Hf2MnRu3 (R-3m)

This crystal was built from Hf2MnFe3 (R-3m) by replacing Fe by Ru.

Method
VASP relaxed the cell in r2SCAN, with PBE PAW potentials (Mn_pv, Ru_pv, Hf_pv), a 500 eV cutoff, Gaussian smearing of 0.1 eV. A copy was also relaxed with PBEsol (VASP) and the machine-learned potential PET-OMat-S.

Computing times, on virtual CPUs of a shared Intel Xeon server
Method | k-points | One run
r2SCAN (VASP) | 9×9×9 | not given
PBEsol (VASP) | 9×9×9 | not given
PET-OMat-S | n/a | under 1 s on 1 CPU
PBEsol+DMFT (w2dynamics) | 10×10×10 | 9.1 min on 8 CPUs
One run is the wall time to compute the 6-atom cell from scratch, at fixed geometry with those k-points, plus any analysis of its bands, orbitals and charges, which differs between methods. DMFT's k-points and times are for primitive cells, which can have fewer atoms, and one run covers its bands and all the iterations of its loop.

r2SCAN tends to overstate a metal's moments. The formation energy's elemental references include antiferromagnetic fcc Mn. The density of states is a broadened average over interpolated bands, and can be 20% or more from the value at the Fermi level itself. Bulk Hf2MnRu3 was computed with parallel spins. At its relaxed geometry under PBEsol, one antiparallel start ends about 50 meV per magnetic atom higher, and no other order was tried. That test may not hold for r2SCAN, which finds much larger moments.

Properties
Property | r2SCAN | PBEsol | PET-OMat-S
Formation energy (eV/atom) | −0.451 | −0.383 | −0.388
Spin moment per atom (μB) | 0.33 | 0.31 | n/a
Volume per atom (Å³) | 15.97 | 15.42 | 15.99
Bulk modulus (GPa) | n/a | n/a | 193
Density of states at E_F (states/eV per atom) | 0.63 | 0.98 | n/a

It has no band gap in r2SCAN, and the states at the Fermi level are mainly Ru d. Dynamical mean-field theory (PBEsol+DMFT in w2dynamics; U = 6 eV and J = 0.76 eV on Mn d; U = 4.7 eV and J = 0.62 eV on Ru d) describes the paramagnet at 600 K. Such results depend on U and J. The paramagnet is a bad metal, in which d electrons of Mn scatter too strongly to form quasiparticles, so it has no mass enhancement. It has unscreened d moments of up to 2.0 μB.

Stability
At 0 K, PET-OMat-S finds no imaginary vibration in a supercell of 48 atoms.

Structure
The crystal is trigonal, R-3m (No. 166, hexagonal axes), with a = 5.237 Å, c = 12.102 Å. Its sites are Mn 3a (0, 0, 0); Ru 9d (0, 1/2, 1/2); Hf 6c (0, 0, 0.3739).